Monoclinic Cd2Si2AsN3 from first principles

This crystal was modelled from CdSiAs2 (I-42d) by replacing 75% of the As by N in an ordered pattern.

The geometry is from PBEsol (our DFT code, 420 eV cutoff) under symmetry constraints. Single-point runs followed with the hybrid HSE06 (our DFT code) and MS-B86bl (VASP). Values from the machine-learned potential PET-OMat-S follow a separate relaxation.

Computing times, on virtual CPUs of a shared Intel Xeon server
Method | k-points | One run
PBEsol (our DFT code) | 8×8×8 | 3.3 min on 2 CPUs
MS-B86bl (VASP) | 8×8×8 | not given
r2SCAN (VASP) | 8×8×8 | not given
HISS (our DFT code) | 8×8×8 | 5.4 min on 8 CPUs
HSE06 (our DFT code) | 8×8×8 | 4.8 min on 8 CPUs
PET-OMat-S | n/a | under 1 s on 1 CPU
One run is the wall time to compute the 8-atom cell from scratch, at fixed geometry with those k-points, plus any analysis of its bands, orbitals and charges, which differs between methods.

The cell's proportions changed by 23% as it relaxed. MS-B86bl is a meta-GGA “made simple”, meant for molecules on metals. MS-B86bl typically makes a semiconductor's gap 0.8 eV too narrow. A review of the runs doubts the band gap, formation energy, volume per atom, harmonic-mean electron mass, harmonic-mean hole mass and bulk modulus from r2SCAN (VASP) and PET-OMat-S, as this method may have relaxed the cell to another structure than the given one.

Property | Method and value
Band gap (eV) | PBEsol gives 0.24, HSE06 gives 1.05, MS-B86bl gives 0.35
Formation energy (eV/atom) | PBEsol gives −0.399, PET-OMat-S gives −0.364
Volume per atom (Å³) | PBEsol gives 14.17, PET-OMat-S gives 15.59
Bulk modulus (GPa) | PET-OMat-S gives 71
Harmonic-mean electron mass (m_e) | HSE06 gives 0.203
Harmonic-mean hole mass (m_e) | HSE06 gives 0.65

The hybrid HISS in our DFT code disagrees on the band gap, giving 1.46 eV.

At 0 K, PET-OMat-S finds it unstable, with imaginary vibration in a supercell of 64 atoms (down to 37i cm⁻¹).

The crystal is monoclinic (C2). Its primitive cell in extended XYZ format, in Å:
8
Lattice="-2.489 2.9808 4.3978 2.489 -2.4065 4.091 2.489 2.4065 -4.091" pbc="T T T"
Si 2.644 0.32 2.284
Si 0.155 0.111 4.083
N 1.34 1.018 3.194
N 3.388 1.419 1.138
N 1.34 1.819 -0.918
As -0.933 1.706 5.382
Cd -0.233 2.684 2.428
Cd 4.745 0.153 -0.153

Cd has 1 As at 2.56 and 3 N at 2.26 to 2.53 Å; Si has 1 As at 2.33 and 3 N at 1.74 to 1.75 Å.